Relaxed structures: SrBiS2F

In a sheet of SrBiS2F, every S atom was replaced by O, Se or Te. Each began in the structure of SrBiS2F, and the atoms and the in-plane lattice relaxed within its symmetry.

A sheet of SrBiS2F, relaxed in PBEsol (VASP):
10
Lattice="0 -3.9927 0 3.9927 0 0 0 0 23.9653" pbc="T T F"
S 0 -1.996 6.54
Bi 1.996 0 6.864
S 1.996 0 9.334
Sr 0 -1.996 10.532
F 1.996 -1.996 11.983
F 0 0 11.983
Sr 1.996 0 13.434
S 0 -1.996 14.631
Bi 0 -1.996 17.101
S 1.996 0 17.425

A sheet of SrBiS2F, relaxed in LAK (VASP):
10
Lattice="0 -4.0698 0 4.0698 0 0 0 0 23.9653" pbc="T T F"
S 0 -2.035 6.484
Bi 2.035 0 6.804
S 2.035 0 9.295
Sr 0 -2.035 10.529
F 2.035 -2.035 11.983
F 0 0 11.983
Sr 2.035 0 13.436
S 0 -2.035 14.67
Bi 0 -2.035 17.161
S 2.035 0 17.481

A sheet of SrBiO2F, unstable to distortion according to a learned potential, relaxed in PBEsol (VASP):
10
Lattice="0 -3.5393 0 3.5393 0 0 0 0 23.1201" pbc="T T F"
O 0 -1.77 7.039
Bi 1.77 0 6.981
O 1.77 0 8.988
Sr 0 -1.77 9.964
F 1.77 -1.77 11.56
F 0 0 11.56
Sr 1.77 0 13.157
O 0 -1.77 14.133
Bi 0 -1.77 16.139
O 1.77 0 16.081

A sheet of SrBiO2F, unstable to distortion according to a learned potential, relaxed in LAK (VASP):
10
Lattice="0 -3.5876 0 3.5876 0 0 0 0 23.1201" pbc="T T F"
Bi 1.794 0 6.927
O 0 -1.794 6.993
O 1.794 0 8.944
Sr 0 -1.794 9.948
F 1.794 -1.794 11.56
F 0 0 11.56
Sr 1.794 0 13.172
O 0 -1.794 14.176
O 1.794 0 16.127
Bi 0 -1.794 16.193

A sheet of SrBiSe2F, relaxed in PBEsol (VASP):
10
Lattice="0 -4.0981 0 4.0981 0 0 0 0 24.1741" pbc="T T F"
Se 0 -2.049 6.229
Bi 2.049 0 6.755
Se 2.049 0 9.367
Sr 0 -2.049 10.676
F 2.049 -2.049 12.087
F 0 0 12.087
Sr 2.049 0 13.498
Se 0 -2.049 14.807
Bi 0 -2.049 17.419
Se 2.049 0 17.945

A sheet of SrBiSe2F, relaxed in LAK (VASP):
10
Lattice="0 -4.1852 0 4.1852 0 0 0 0 24.1741" pbc="T T F"
Se 0 -2.093 6.146
Bi 2.093 0 6.685
Se 2.093 0 9.33
Sr 0 -2.093 10.676
F 2.093 -2.093 12.087
F 0 0 12.087
Sr 2.093 0 13.498
Se 0 -2.093 14.844
Bi 0 -2.093 17.489
Se 2.093 0 18.028

A sheet of SrBiTe2F, relaxed in PBEsol (VASP):
10
Lattice="0 -4.2874 0 4.2874 0 0 0 0 24.5921" pbc="T T F"
Te 0 -2.144 5.901
Bi 2.144 0 6.614
Te 2.144 0 9.442
Sr 0 -2.144 10.965
F 2.144 -2.144 12.296
F 0 0 12.296
Sr 2.144 0 13.627
Te 0 -2.144 15.15
Bi 0 -2.144 17.978
Te 2.144 0 18.691

A sheet of SrBiTe2F, relaxed in LAK (VASP):
10
Lattice="0 -4.3916 0 4.3916 0 0 0 0 24.5921" pbc="T T F"
Te 0 -2.196 5.74
Bi 2.196 0 6.516
Te 2.196 0 9.402
Sr 0 -2.196 10.97
F 2.196 -2.196 12.296
F 0 0 12.296
Sr 2.196 0 13.622
Te 0 -2.196 15.19
Bi 0 -2.196 18.076
Te 2.196 0 18.852

A sheet of SrBiSe2F, held on the lattice of SrBiS2F, relaxed in PBEsol (VASP):
10
Lattice="0 -3.9924 0 3.9924 0 0 0 0 23.9653" pbc="T T F"
Se 0 -1.996 5.869
Bi 1.996 0 6.527
Se 1.996 0 9.151
Sr 0 -1.996 10.536
F 1.996 -1.996 11.983
F 0 0 11.983
Sr 1.996 0 13.429
Se 0 -1.996 14.814
Bi 0 -1.996 17.439
Se 1.996 0 18.097

A sheet of SrBiSe2F, held on the lattice of SrBiS2F, relaxed in LAK (VASP):
10
Lattice="0 -4.0697 0 4.0697 0 0 0 0 23.9653" pbc="T T F"
Se 0 -2.035 5.774
Bi 2.035 0 6.448
Se 2.035 0 9.108
Sr 0 -2.035 10.53
F 2.035 -2.035 11.983
F 0 0 11.983
Sr 2.035 0 13.435
Se 0 -2.035 14.858
Bi 0 -2.035 17.517
Se 2.035 0 18.191
